Relaxed structures: RuCo2NiSi4

A uniaxial stress strained RuCo2NiSi4 along [11-20]. Positive strain is tensile. Indices refer to the conventional cell of the ordered crystal (R-3m). On the cubic axes of the simpler crystal in which Ni and Ru aren't told apart, [11-20] is of the type <110>. The atoms and the rest of the lattice relaxed, so that the only stress is the imposed one.

RuCo2NiSi4 (R-3m), -1.2% uniaxial strain along [11-20], relaxed in PBE (VASP):
{"group": "C2/m", "cell": {"a": 6.971, "b": 3.957, "c": 7.02, "beta": 109.63}, "sites": [["Co", "4i", 0.249, 0.5, 0.2532], ["Ni", "2a", 0, 0, 0], ["Ru", "2d", 0, 0.5, 0.5], ["Si", "4i", 0.1208, 0, 0.3624], ["Si", "4i", 0.129, 0.5, 0.8842]]}

RuCo2NiSi4 (R-3m), -2.4% uniaxial strain along [11-20], relaxed in PBE (VASP):
{"group": "C2/m", "cell": {"a": 7.009, "b": 3.909, "c": 7.064, "beta": 109.94}, "sites": [["Co", "4i", 0.2466, 0.5, 0.2528], ["Ni", "2a", 0, 0, 0], ["Ru", "2d", 0, 0.5, 0.5], ["Si", "4i", 0.1205, 0, 0.3617], ["Si", "4i", 0.13, 0.5, 0.8839]]}

RuCo2NiSi4 (R-3m), -3.6% uniaxial strain along [11-20], relaxed in PBE (VASP):
{"group": "C2/m", "cell": {"a": 7.053, "b": 3.861, "c": 7.11, "beta": 110.32}, "sites": [["Co", "4i", 0.244, 0.5, 0.2524], ["Ni", "2a", 0, 0, 0], ["Ru", "2d", 0, 0.5, 0.5], ["Si", "4i", 0.1203, 0, 0.3612], ["Si", "4i", 0.131, 0.5, 0.8836]]}

RuCo2NiSi4 (R-3m), -3.6% uniaxial strain along [11-20], other dimensions held, relaxed in PBE (VASP):
{"group": "C2/m", "cell": {"a": 6.937, "b": 3.861, "c": 6.977, "beta": 109.36}, "sites": [["Co", "4i", 0.2489, 0.5, 0.2524], ["Ni", "2a", 0, 0, 0], ["Ru", "2d", 0, 0.5, 0.5], ["Si", "4i", 0.1214, 0, 0.3609], ["Si", "4i", 0.1296, 0.5, 0.8841]]}
